Relaxed structures: TiSi2TaC4

Biaxial strain was applied to TiSi2TaC4 in the (11-20) plane. Positive strain is tensile. The atoms and the rest of the lattice relaxed, so that the only stress is the imposed one.

TiSi2TaC4 (P3m1), relaxed in PBE (GPAW):
{"group": "P3m1", "cell": {"a": 3.21, "c": 10.917}, "sites": [["C", "1a", 0, 0, 0.7435], ["C", "1b", "1/3", "2/3", 0.0073], ["C", "1b", "1/3", "2/3", 0.5154], ["C", "1c", "2/3", "1/3", 0.2375], ["Si", "1b", "1/3", "2/3", 0.1818], ["Si", "1b", "1/3", "2/3", 0.6949], ["Ta", "1c", "2/3", "1/3", 0.4339], ["Ti", "1a", 0, 0, 0.9379]]}

TiSi2TaC4 (P3m1), -1.6% biaxial strain in the (11-20) plane, relaxed in PBE (GPAW):
{"group": "Cm", "cell": {"a": 5.471, "b": 3.244, "c": 10.742, "beta": 90.0}, "sites": [["C", "2a", 0.1687, 0.5, 0.2369], ["C", "2a", 0.3303, 0, 0.0063], ["C", "2a", 0.3374, 0, 0.5157], ["C", "2a", 0.4969, 0.5, 0.7435], ["Si", "2a", 0.3322, 0, 0.6957], ["Si", "2a", 0.3336, 0, 0.1816], ["Ta", "2a", 0.1737, 0.5, 0.4343], ["Ti", "2a", 0.4939, 0.5, 0.938]]}

TiSi2TaC4 (P3m1), -0.8% biaxial strain in the (11-20) plane, relaxed in PBE (GPAW):
{"group": "Cm", "cell": {"a": 5.515, "b": 3.226, "c": 10.83, "beta": 90.0}, "sites": [["C", "2a", 0.1676, 0.5, 0.2372], ["C", "2a", 0.332, 0, 0.0068], ["C", "2a", 0.3351, 0, 0.5156], ["C", "2a", 0.4986, 0.5, 0.7435], ["Si", "2a", 0.3328, 0, 0.6953], ["Si", "2a", 0.3335, 0, 0.1817], ["Ta", "2a", 0.1699, 0.5, 0.4341], ["Ti", "2a", 0.4972, 0.5, 0.9379]]}

TiSi2TaC4 (P3m1), +0.8% biaxial strain in the (11-20) plane, relaxed in PBE (GPAW):
{"group": "Cm", "cell": {"a": 5.604, "b": 3.195, "c": 11.004, "beta": 90.0}, "sites": [["C", "2a", 0.1657, 0.5, 0.9923], ["C", "2a", 0.1679, 0.5, 0.4849], ["C", "2a", 0.3342, 0, 0.7622], ["C", "2a", 0.4989, 0.5, 0.2566], ["Si", "2a", 0.1663, 0.5, 0.3055], ["Si", "2a", 0.1669, 0.5, 0.8181], ["Ta", "2a", 0.3358, 0, 0.5663], ["Ti", "2a", 0.4977, 0.5, 0.0621]]}

TiSi2TaC4 (P3m1), +1.6% biaxial strain in the (11-20) plane, relaxed in PBE (GPAW):
{"group": "Cm", "cell": {"a": 5.648, "b": 3.182, "c": 11.092, "beta": 90.0}, "sites": [["C", "2a", 0.1648, 0.5, 0.9919], ["C", "2a", 0.1689, 0.5, 0.4853], ["C", "2a", 0.335, 0, 0.762], ["C", "2a", 0.4978, 0.5, 0.2567], ["Si", "2a", 0.1658, 0.5, 0.3058], ["Si", "2a", 0.1672, 0.5, 0.818], ["Ta", "2a", 0.3381, 0, 0.5664], ["Ti", "2a", 0.4958, 0.5, 0.062]]}

TiSi2TaC4 (P3m1), +1.6% biaxial strain in the (11-20) plane, other dimensions held, relaxed in PBE (GPAW):
{"group": "Cm", "cell": {"a": 5.648, "b": 3.21, "c": 11.092, "beta": 90.0}, "sites": [["C", "2a", 0.1655, 0.5, 0.9922], ["C", "2a", 0.1681, 0.5, 0.4857], ["C", "2a", 0.3344, 0, 0.7618], ["C", "2a", 0.4986, 0.5, 0.2567], ["Si", "2a", 0.166, 0.5, 0.3058], ["Si", "2a", 0.167, 0.5, 0.818], ["Ta", "2a", 0.3364, 0, 0.5661], ["Ti", "2a", 0.4973, 0.5, 0.0617]]}
